Trigonal Hf13Cr6Fe7 from first principles

The starting structure is that of TaFe (R-3m), with the Fe on one of its sites replaced by Cr, and Ta replaced by Hf.

Method
VASP relaxed the atoms and the lattice in PBE, with PBE PAW potentials (Cr_pv, Fe_pv, Hf_pv), a 520 eV cutoff, Gaussian smearing of 0.1 eV and 6×6×6 k-points along the computed cell's own vectors. The spins are collinear and spin–orbit coupling is left out, so no moment has an orbital part. An atom's moment is the part within a sphere round it, so the atoms' moments needn't add up to the cell's. In a test, such moments on V to Ni lay typically 0.2 to 0.4 μB from measured ordered moments.

Computing times, on virtual CPUs of a shared Intel Xeon server
Method | k-points | Work | Runs | Total CPU time
PBE (VASP) | 6×6×6 | 1 cell of 26 atoms, relaxed | 5 | 130 h
A total includes any relaxation, mostly from another method's geometry, and further runs for band edges, spin states, other properties or references, whose cells and meshes can differ.

The PBE formation energy is against the pure elements, each relaxed by the same method, and has no fitted corrections. In a test on known compounds, such values lay typically 0.05 eV per atom from measured enthalpies, and over 0.18 in one case of ten. It doesn't show whether the crystal is stable against other compounds.

Structure
The crystal is trigonal, R-3m (No. 166, hexagonal axes), with a = 5.022 Å, c = 57.663 Å. These and the sites are of the conventional cell, and the computed one has 26 atoms.

Element | Site | Position | Spin moment in PBE (μB)
Cr | 18h | 0.1686, 0.3371, 0.0359 | 0.04
Fe | 18h | 0.1624, 0.3248, 0.1291 | 1.56
Fe | 3a | 0, 0, 0 | 0.49
Hf | 6c | 0, 0, 0.2251 | −0.26
Hf | 6c | 0, 0, 0.2739 | 0.00
Hf | 6c | 0, 0, 0.1749 | −0.35
Hf | 6c | 0, 0, 0.3253 | −0.04
Hf | 6c | 0, 0, 0.4162 | −0.11
Hf | 6c | 0, 0, 0.0835 | −0.13
Hf | 3b | 0, 0, 1/2 | −0.27

Results
Net spin moment of the 26-atom cell: PBE gives 7.31 μB
Formation energy: PBE gives −0.091 eV/atom
Volume: PBE gives 16.15 Å³ per atom

In PBE the state given has antiparallel spins that don't cancel, and no gap or one of under 0.1 eV. Its spins started with sizes of 3 μB on Cr and 3 μB on Fe. The crystal was first relaxed from a start with parallel spins, and one other pattern of signs was then tried at that geometry. That ended with much the same moments as the first. An order that wasn't tried may lie lower. The relaxation kept the symmetry of the atoms and their starting spins. Any distortions of under 0.02 Å were then averaged out.